IrAsTe (Pmn21)

The starting structure is a calculated one from the Alexandria database (agm001038166).

How was it computed?
r2SCAN: meta-GGA DFT (our DFT code), gave the structure
HSE06: hybrid DFT (our DFT code), at the r2SCAN geometry
PBEsol: plane-wave DFT (our DFT code), relaxed for itself
PET-OMat-S+D3(BJ): machine-learned potential, relaxed for itself

Computing times, on virtual CPUs of a shared AMD EPYC server
Method | k-points | One run
r2SCAN (our DFT code) | 7×6×5 | 52 s on 1 CPU
r2SCAN (VASP) | 7×6×5 | not given
PBEsol (our DFT code) | 7×6×5 | 37 s on 1 CPU
revTPSS (VASP) | 7×6×5 | not given
TM (VASP) | 7×6×5 | not given
sX-LDA (VASP) | 4×3×3 | not given
HSE06 (our DFT code) | 4×3×3 | 87 s on 1 CPU
PET-OMat-S+D3(BJ) | n/a | under 1 s on 1 CPU
One run is the wall time to compute the 6-atom cell from scratch, at fixed geometry with those k-points, plus any analysis of its bands, orbitals and charges, which differs between methods. Semilocal runs correct the energies, forces and stresses of sX-LDA (VASP) and HSE06 (our DFT code) for a coarse k-mesh, and a single run's time leaves them out.

Spin-orbit coupling is left out of the properties listed below, though the crystal holds Ir and Te. The HSE06 k-mesh is coarse, which can put its gap about 0.1 eV off.

Where are the atoms?
data_IrAsTe
_symmetry_space_group_name_H-M 'Pmn21'
_symmetry_Int_Tables_number 31
_cell_length_a 3.939
_cell_length_b 5.067
_cell_length_c 6.21
_cell_angle_alpha 90
_cell_angle_beta 90
_cell_angle_gamma 90
loop_
_atom_site_label
_atom_site_fract_x
_atom_site_fract_y
_atom_site_fract_z
As1 0 0.031 0.365
Te1 0 0.4561 0.6192
Ir1 0 0.2311 0.9996

What is known of its stability?
At 0 K, PBEsol finds no imaginary vibration at the zone centre.

What does the calculation predict?
Property | Method and value
Band gap (eV) | r2SCAN gives 0.20, HSE06 gives 0.63, PBEsol gives 0.00
Formation energy (eV/atom) | r2SCAN gives −0.482, PBEsol gives −0.412, PET-OMat-S+D3(BJ) gives −0.422
Volume per atom (Å³) | r2SCAN gives 20.66, PBEsol gives 20.31, PET-OMat-S+D3(BJ) gives 20.43
Bulk modulus (GPa) | PBEsol gives 148, PET-OMat-S+D3(BJ) gives 145
Harmonic-mean electron mass (m_e) | HSE06 gives 0.397
Harmonic-mean hole mass (m_e) | HSE06 gives 0.26
Shear modulus (GPa) | PBEsol gives 83, PET-OMat-S+D3(BJ) gives 72